Magnetic moments of SmNd2CoSi2 (Pnma)

The starting structure is that of Nd3NiGe2 (Pnma), with the Nd on one of its sites replaced by Sm, Ni replaced by Co, and Ge replaced by Si.

VASP relaxed the atoms and the lattice in PBE, with PBE PAW potentials (Si, Co, Nd_3, Sm_3), a 520 eV cutoff, Gaussian smearing of 0.1 eV and 2×6×2 k-points along the computed cell's own vectors. The spins are collinear and spin–orbit coupling is left out, so no moment has an orbital part. An atom's moment is the part within a sphere round it, so the atoms' moments needn't add up to the cell's.

Computing times, on virtual CPUs of a shared Intel Xeon server
Method | k-points | Work | Runs | Total CPU time
PBE (VASP) | 2×6×2 | 1 cell of 24 atoms, relaxed | 5 | 7.5 h
A total includes any relaxation, mostly from another method's geometry, and further runs for band edges, spin states, other properties or references, whose cells and meshes can differ.

The 4f electrons of Nd are frozen in the core, as in Nd³⁺, so no computed moment includes theirs. By Hund's rules the free ion has 3.27 μB, from spin and orbit together, and a crystal's field can lower that. The 4f electrons of Sm are frozen in the core, as in Sm³⁺, so no computed moment includes theirs. By Hund's rules the free ion has 0.71 μB, from spin and orbit together, and a crystal's field can lower that. The PBE formation energy is against the pure elements, each relaxed by the same method, and has no fitted corrections. In a test on known compounds, such values lay typically 0.05 eV per atom from measured enthalpies, and over 0.18 in one case of ten. It doesn't show whether the crystal is stable against other compounds.

The crystal is orthorhombic, Pnma (No. 62), with a = 11.781 Å, b = 4.170 Å, c = 11.493 Å. These and the sites are of the conventional cell, and the computed one has 24 atoms.

Element | Site | Position | Spin moment in PBE, without the 4f electrons of Nd and Sm (μB)
Si | 4c | 0.0290, 3/4, 0.3189 | 0.00
Si | 4c | 0.2978, 1/4, 0.4940 | 0.00
Co | 4c | 0.1303, 1/4, 0.3668 | 0.00
Nd | 4c | 0.0569, 1/4, 0.1271 | 0.00
Nd | 4c | 0.2171, 1/4, 0.7996 | 0.00
Sm | 4c | 0.3839, 1/4, 0.0572 | 0.00

Net spin moment of the 24-atom cell, without the 4f electrons of Nd and Sm: PBE gives 0.00 μB
Formation energy: PBE gives −0.602 eV/atom
Volume: PBE gives 23.53 Å³ per atom

In PBE the state given has no atom with a moment of 0.1 μB or more, and no gap or one of under 0.1 eV. Its spins started with sizes of 2.5 μB on Co. The crystal was first relaxed from a start with parallel spins, and two other patterns of signs were then tried at that geometry. Both ended with much the same moments as the first. An order that wasn't tried may lie lower. The relaxation kept the symmetry of the atoms and their starting spins. Any distortions of under 0.02 Å were then averaged out.